BiVSe4 (P-6m2)

The starting structure is that of WSe2 (P6_3/mmc), with W replaced by equal parts of Bi and V in one ordered arrangement.

Method
Structure relaxed by PBE+D3(BJ) in the program GPAW. Also run on that structure: LDA (VASP). Relaxed separately: r2SCAN+rVV10 (our DFT code).

Computing times, on virtual CPUs of a shared Intel Xeon (Granite Rapids) server
Method | k-points | One run
PBE+D3(BJ) (GPAW) | 11×11×3 | not given
LDA (VASP) | 11×11×3 | not given
r2SCAN+rVV10 (our DFT code) | 11×11×3 | 1.7 min on 2 CPUs
HSE06 (our DFT code) | 6×6×2 | 2.3 min on 4 CPUs
One run is the wall time to compute the 6-atom cell from scratch, at fixed geometry with those k-points, plus any analysis of its bands, orbitals and charges, which differs between methods.

The density of states is a broadened average over interpolated bands, and can be 20% or more from the value at the Fermi level itself. Bulk BiVSe4 was computed with parallel spins. At its relaxed geometry under PBE+D3(BJ), the lower of two antiparallel starts ends within 15 meV per magnetic atom, so the true order is left open.

Structure
The crystal is hexagonal (P-6m2). Its primitive cell in extended XYZ format, in Å:
6
Lattice="3.5151 0 0 -1.7576 3.0442 0 0 0 12.9249" pbc="T T T"
V 1.758 1.015 6.462
Se 0 2.029 8.001
Se 1.758 1.015 2.034
Se 0 2.029 4.924
Se 1.758 1.015 10.891
Bi 0 2.029 0

Properties
Method | Formation energy (eV/atom) | Spin moment per atom (μB) | Volume per atom (Å³) | Density of states at E_F (states/eV per atom)
PBE+D3(BJ) | −0.236 | 0.17 | 23.05 | 0.45
r2SCAN+rVV10 | −0.318 | 0.17 | 24.16 | 0.45
LDA | n/a | 0.13 | n/a | 0.73

It has no band gap in PBE+D3(BJ), and the states at the Fermi level are mainly Se p and V d.